Computed properties of Fe2TeS3 (Pm)

This crystal was modelled from FeSe2 (Pnnm) by replacing Se by Te, then replacing 75% of the Te by S in an ordered pattern.

Structure relaxed by PBEsol in the program VASP. Also run on that structure: r2SCAN (VASP). Relaxed separately: the machine-learned potential SevenNet-l3i5.

Computing times, on virtual CPUs of a shared server
Method | k-points | One run
PBEsol (VASP) | 7×6×9 | 1.7 min on 1 CPU
r2SCAN (VASP) | 7×6×9 | 6.3 min on 1 CPU
SevenNet-l3i5 | n/a | under 1 s on 1 CPU
One run is the wall time to compute the 6-atom cell from scratch, at fixed geometry with those k-points, plus any analysis of its bands, orbitals and charges, which differs between methods.

The properties listed below are for a state with no moment on Fe. Spin-orbit coupling is left out of the properties listed below, though the crystal holds Te. The formation energy's elemental references include the S8 molecule. In r2SCAN, the valence edge lies off the points of symmetry and was only roughly located, which at times puts the hole mass 10% or more off.

Property | Method and value
Band gap (eV) | PBEsol gives 0.21, r2SCAN gives 0.40
Formation energy (eV/atom) | PBEsol gives −0.495, SevenNet-l3i5 gives −0.366
Volume per atom (Å³) | PBEsol gives 14.95, SevenNet-l3i5 gives 15.49
Bulk modulus (GPa) | SevenNet-l3i5 gives 115
Harmonic-mean hole mass (m_e) | r2SCAN gives 0.66

At 0 K, SevenNet-l3i5 finds no imaginary vibration in a supercell of 24 atoms. Its PBEsol energy of mixing from FeTe2 and FeS2 in the Pnnm structure is +103 meV/atom.

data_Fe2TeS3
_symmetry_space_group_name_H-M 'Pm'
_symmetry_Int_Tables_number 6
_cell_length_a 4.627
_cell_length_b 3.484
_cell_length_c 5.574
_cell_angle_alpha 90
_cell_angle_beta 93.13
_cell_angle_gamma 90
loop_
_atom_site_label
_atom_site_fract_x
_atom_site_fract_y
_atom_site_fract_z
Fe1 0.0216 0 0.9878
Fe2 0.4885 0.5 0.5141
S1 0.2209 0 0.3692
S2 0.7772 0 0.6368
Te1 0.7155 0.5 0.1323
S3 0.2764 0.5 0.8597